Relaxed structures: NiCuZnAl

Films of NiCuZnAl with (110) faces were cut to different thicknesses. Each has the bulk's composition, and bare surfaces. The in-plane lattice was held at the bulk's, and all atoms relaxed.

NiCuZnAl (P4mm), relaxed in r2SCAN+rVV10:
{"group": "P4mm", "cell": {"a": 2.885, "c": 5.783}, "sites": [["Al", "1b", 0.5, 0.5, 0.7731], ["Cu", "1a", 0, 0, 0.5099], ["Ni", "1a", 0, 0, 0.0024], ["Zn", "1b", 0.5, 0.5, 0.253]]}

The (110) surface of NiCuZnAl (P4mm), 4.1 Å film, relaxed in r2SCAN:
8
Lattice="5.8025 0 0 0 4.0924 0 0 0 15.0447" pbc="T T F"
Al 1.333 0 6.402
Zn 4.322 0 6.437
Ni 0.014 2.046 6.65
Cu 2.812 2.046 6.561
Ni 0.014 0 8.395
Cu 2.812 0 8.484
Al 1.333 2.046 8.643
Zn 4.322 2.046 8.608

The (110) surface of NiCuZnAl (P4mm), 4.1 Å film, relaxed in PBEsol:
8
Lattice="5.7755 0 0 0 4.0896 0 0 0 15.0447" pbc="T T F"
Al 1.33 0 6.384
Zn 4.298 0 6.425
Cu 2.801 2.045 6.567
Ni 0.012 2.045 6.661
Ni 0.012 0 8.384
Cu 2.801 0 8.478
Zn 4.298 2.045 8.619
Al 1.33 2.045 8.66

The (110) surface of NiCuZnAl (P4mm), 4.1 Å film, relaxed in r2SCAN+rVV10:
8
Lattice="5.7854 0 0 0 4.0788 0 0 0 15.0447" pbc="T T F"
Al 1.327 0 6.391
Zn 4.311 0 6.425
Cu 2.809 2.039 6.58
Ni 0.008 2.039 6.655
Ni 0.008 0 8.39
Cu 2.809 0 8.465
Zn 4.311 2.039 8.62
Al 1.327 2.039 8.653

The (110) surface of NiCuZnAl (P4mm), 6.1 Å film, relaxed in r2SCAN:
12
Lattice="5.8025 0 0 0 4.0924 0 0 0 17.0895" pbc="T T F"
Al 1.32 0 6.414
Zn 4.334 0 6.431
Cu 2.819 2.046 6.516
Ni 0 2.046 6.641
Cu 2.836 0 8.545
Ni 5.799 0 8.545
Al 1.356 2.046 8.545
Zn 4.306 2.046 8.545
Ni 0 2.046 10.449
Cu 2.819 2.046 10.573
Al 1.32 0 10.676
Zn 4.334 0 10.658

The (110) surface of NiCuZnAl (P4mm), 6.1 Å film, relaxed in PBEsol:
12
Lattice="5.7755 0 0 0 4.0896 0 0 0 17.0895" pbc="T T F"
Al 1.316 0 6.403
Zn 4.311 0 6.43
Cu 2.811 2.045 6.512
Ni 5.77 2.045 6.641
Cu 2.826 0 8.545
Ni 5.772 0 8.545
Al 1.354 2.045 8.545
Zn 4.281 2.045 8.545
Ni 5.77 2.045 10.448
Cu 2.811 2.045 10.578
Al 1.316 0 10.686
Zn 4.311 0 10.66

The (110) surface of NiCuZnAl (P4mm), 6.1 Å film, relaxed in r2SCAN+rVV10:
12
Lattice="5.7854 0 0 0 4.0788 0 0 0 17.0895" pbc="T T F"
Al 1.318 0 6.408
Zn 4.32 0 6.433
Cu 2.815 2.039 6.521
Ni 5.78 2.039 6.645
Cu 2.831 0 8.545
Ni 5.779 0 8.545
Al 1.354 2.039 8.545
Zn 4.291 2.039 8.545
Ni 5.78 2.039 10.445
Cu 2.815 2.039 10.569
Al 1.318 0 10.681
Zn 4.32 0 10.656

The (110) surface of NiCuZnAl (P4mm), 8.2 Å film, relaxed in r2SCAN:
16
Lattice="5.8025 0 0 0 4.0924 0 0 0 19.1342" pbc="T T F"
Al 1.306 0 6.416
Zn 4.344 0 6.43
Cu 2.824 2.046 6.544
Ni 5.798 2.046 6.629
Cu 2.839 0 8.526
Ni 5.797 0 8.563
Al 1.33 2.046 8.55
Zn 4.326 2.046 8.554
Al 1.33 0 10.584
Zn 4.326 0 10.58
Cu 2.839 2.046 10.608
Ni 5.797 2.046 10.572
Ni 5.798 0 12.506
Cu 2.824 0 12.59
Al 1.306 2.046 12.718
Zn 4.344 2.046 12.704

The (110) surface of NiCuZnAl (P4mm), 8.2 Å film, relaxed in PBEsol:
16
Lattice="5.7755 0 0 0 4.0896 0 0 0 19.1342" pbc="T T F"
Al 1.302 0 6.401
Zn 4.322 0 6.424
Cu 2.819 2.045 6.552
Ni 5.763 2.045 6.633
Cu 2.828 0 8.514
Ni 5.769 0 8.554
Al 1.327 2.045 8.555
Zn 4.304 2.045 8.566
Al 1.327 0 10.579
Zn 4.304 0 10.568
Cu 2.828 2.045 10.621
Ni 5.769 2.045 10.58
Ni 5.763 0 12.501
Cu 2.819 0 12.582
Al 1.302 2.045 12.733
Zn 4.322 2.045 12.711

The (110) surface of NiCuZnAl (P4mm), 8.2 Å film, relaxed in r2SCAN+rVV10:
16
Lattice="5.7854 0 0 0 4.0788 0 0 0 19.1342" pbc="T T F"
Al 1.304 0 6.411
Zn 4.331 0 6.432
Cu 2.822 2.039 6.556
Ni 5.775 2.039 6.638
Cu 2.833 0 8.522
Ni 5.776 0 8.561
Al 1.329 2.039 8.555
Zn 4.311 2.039 8.563
Al 1.329 0 10.58
Zn 4.311 0 10.571
Cu 2.833 2.039 10.613
Ni 5.776 2.039 10.573
Ni 5.775 0 12.496
Cu 2.822 0 12.579
Al 1.304 2.039 12.723
Zn 4.331 2.039 12.702
